Crystal record: Rb4Cu3FeF12 (Amm2)

The starting structure is that of K4MgCu3F12 (Cmmm), with Mg replaced by Fe, and K replaced by Rb.

Method
VASP relaxed the atoms and the lattice in PBE+U, with PBE PAW potentials (F, Fe_pv, Cu, Rb_sv), a 520 eV cutoff, Gaussian smearing of 0.05 eV, U = 5.3 eV on Fe d and 3×3×6 k-points along the computed cell's own vectors. r2SCAN was run once at that geometry, with no U, from the same starting spins. The spins are collinear and spin–orbit coupling is left out, so no moment has an orbital part. An atom's moment is the part within a sphere round it, so the atoms' moments needn't add up to the cell's. In a test, such moments on V to Ni lay typically 0.2 to 0.4 μB from measured ordered moments. In a test, a search of spin orders like the one below ended with antiparallel spins for three in four known antiferromagnets, and with parallel ones for seven in eight ferromagnets.

Computing times, on virtual CPUs of a shared server
Method | k-points | Work | Runs | Total CPU time
PBE+U (VASP) | 3×3×6 | 1 cell of 20 atoms, relaxed | 9 | 7.9 h
r2SCAN (VASP) | 3×3×6 | 1 cell of 20 atoms, fixed geometry | 1 | 11 h
A total includes any relaxation, mostly from another method's geometry, and further runs for band edges, spin states, other properties or references, whose cells and meshes can differ.

The relaxed crystal lies within 0.1 Å of the higher symmetry Cmmm. In a test of crystals so near a higher symmetry, about one in twenty had stopped over 1 meV per atom short of its minimum. In a metal, r2SCAN tends to overstate moments. The PBE+U formation energy is against the pure elements, each relaxed by the same method but with no U on Fe. It includes the fitted corrections of Wang et al. (2021) that the Materials Project uses: −0.462 eV for each F and −2.256 eV for each Fe. In a test on known compounds, such values lay typically 0.05 eV per atom from measured enthalpies, and over 0.18 in one case of ten. It doesn't show whether the crystal is stable against other compounds.

Results
Property | Method and value
Net spin moment of the 20-atom cell | PBE+U gives 4.02 μB, r2SCAN gives 4.04 μB
Formation energy | PBE+U gives −2.479 eV/atom
Volume | PBE+U gives 15.16 Å³ per atom

In PBE+U the state given has antiparallel spins that don't cancel, and no gap or one of under 0.1 eV. Its spins started with sizes of 5 μB on Fe and 1 μB on Cu. The crystal was first relaxed from a start with parallel spins, and two other patterns of signs were then tried at that geometry. The lower lay 8 meV per atom of Cu or Fe below the first state, so it was relaxed in its turn and is the one given. The first had parallel spins, with a net moment of 7.00 μB for this cell. So small a difference leaves the true order open. The relaxation kept the symmetry of the atoms and their starting spins. Any distortions of under 0.02 Å were then averaged out. The crystal started in the space group Cmmm and ended in Amm2. That change may belong to this one state at 0 K, and need not be seen in a sample.

Structure
The crystal is orthorhombic, Amm2 (No. 38), with a = 4.063 Å, b = 8.476 Å, c = 17.610 Å. These and the sites are of the conventional cell, and the computed one has 20 atoms.

Element | Site | Position | Spin moment in PBE+U (μB) | Spin moment in r2SCAN (μB)
F | 4d | 0, 0.2264, 0.0002 | 0.09 | 0.11
F | 4d | 0, 0.2523, 0.2498 | −0.01 | −0.01
F | 2a | 0, 0, 0.3878 | −0.05 | −0.05
F | 2a | 0, 0, 0.6117 | −0.06 | −0.05
F | 2a | 0, 0, 0.8900 | 0.09 | 0.11
F | 2a | 0, 0, 0.1108 | 0.09 | 0.11
F | 2b | 1/2, 0, 0.4998 | −0.07 | −0.07
F | 2b | 1/2, 0, 0.7506 | −0.04 | −0.05
F | 2b | 1/2, 0, 0.0004 | 0.10 | 0.13
F | 2b | 1/2, 0, 0.2496 | 0.04 | 0.04
Fe | 2a | 0, 0, 0.0003 | 4.40 | 4.26
Cu | 2a | 0, 0, 0.2517 | 0.28 | 0.42
Cu | 2a | 0, 0, 0.4998 | −0.59 | −0.65
Cu | 2a | 0, 0, 0.7479 | −0.40 | −0.48
Rb | 4e | 1/2, 0.2422, 0.3713 | 0.00 | 0.00
Rb | 4e | 1/2, 0.2583, 0.1286 | 0.00 | 0.00